Nb2W2CN3 (Cmmm)

Nb2W2CN3 was built from Nb2V2CN3 (Cmmm; itself made from NbN by substitution) by replacing V by W.

Structure relaxed by PBEsol in the program VASP. Relaxed separately: the machine-learned potential PET-MAD-S 1.6.

Computing times, on virtual CPUs of a shared server
Method | k-points | Work | Runs | Total CPU time
PBEsol (VASP) | 8×8×13 | 6 cells of 8 atoms, relaxed | 40 | 1.7 h
r2SCAN (VASP) | 8×8×13 | 6 cells of 8 atoms, fixed geometry | 16 | 64 min
PET-MAD-S 1.6 | n/a | 6 cells of 8 atoms, relaxed, some with phonons and elastic constants | 178 | 1.1 min
This crystal was computed as one of a series. A total includes any relaxation, mostly from another method's geometry, and further runs for band edges, spin states, other properties or references, whose cells and meshes can differ.

A machine-learned potential finds that this structure, once disturbed, distorts and gains at least 88 meV per atom. The formation energy's elemental references include diamond-cubic C. The density of states is a broadened average over interpolated bands, and can be 20% or more from the value at the Fermi level itself.

The crystal is orthorhombic (Cmmm). Its primitive cell in POSCAR format:
Nb2W2CN3
1.0
3.0718 -4.3529 0
3.0718 4.3529 0
0 0 3.1056
C N W Nb
1 3 2 2
Direct
0 0 0.5
0 0.5 0
0.5 0 0
0.5 0.5 0.5
0.2311 0.2311 0
0.7689 0.7689 0
0.2526 0.7474 0.5
0.7474 0.2526 0.5

At 0 K, PET-MAD-S 1.6 finds it unstable, with imaginary vibration at the zone centre (down to 96i cm⁻¹).

Property | Method and value
Formation energy (eV/atom) | PBEsol gives −0.528, PET-MAD-S 1.6 gives −0.478
Volume per atom (Å³) | PBEsol gives 10.38, PET-MAD-S 1.6 gives 10.68
Density of states at E_F (states/eV per atom) | PBEsol gives 0.51

It has no band gap in PBEsol, and the states at the Fermi level are mainly W d and Nb d. Local-orbital PBEsol in the program SIESTA disagrees on the formation energy, giving −0.672 eV/atom.